Relaxed structures: Ti2N

Films of Ti2N with (100) faces were cut to different thicknesses. Each has the bulk's composition, and bare surfaces. The in-plane lattice was held at the bulk's, and all atoms relaxed.

The (100) surface of Ti2N (P42/mnm), 14.9 Å film, relaxed in PBE:
18
Lattice="4.9529 0 0 0 3.0333 0 0 0 27.3934" pbc="T T F"
Ti 3.597 0 6.759
N 2.469 1.517 7.344
Ti 1.346 0 8.293
Ti 3.807 1.517 9.09
N 0.011 0 9.941
Ti 1.095 1.517 10.86
Ti 3.583 0 11.535
N 2.488 1.517 12.451
Ti 1.416 0 13.375
Ti 3.892 1.517 14.018
N 0.012 0 14.942
Ti 1.106 1.517 15.858
Ti 3.571 0 16.534
N 2.487 1.517 17.452
Ti 1.331 0 18.304
Ti 3.823 1.517 19.1
N 4.945 0 20.049
Ti 1.12 1.517 20.634

The (100) surface of Ti2N (P42/mnm), 19.8 Å film, relaxed in PBE:
24
Lattice="4.9529 0 0 0 3.0333 0 0 0 32.3463" pbc="T T F"
Ti 3.591 0 6.755
N 2.462 1.517 7.34
Ti 1.349 0 8.298
Ti 3.808 1.517 9.079
N 0.006 0 9.939
Ti 1.082 1.517 10.866
Ti 3.567 0 11.513
N 2.484 1.517 12.444
Ti 1.435 0 13.39
Ti 3.913 1.517 13.972
N 0.013 0 14.93
Ti 1.054 1.517 15.894
Ti 3.531 0 16.452
N 2.489 1.517 17.416
Ti 1.437 0 18.374
Ti 3.912 1.517 18.957
N 0.008 0 19.902
Ti 1.09 1.517 20.833
Ti 3.559 0 21.48
N 2.483 1.517 22.408
Ti 1.332 0 23.268
Ti 3.825 1.517 24.048
N 4.939 0 25.006
Ti 1.114 1.517 25.592
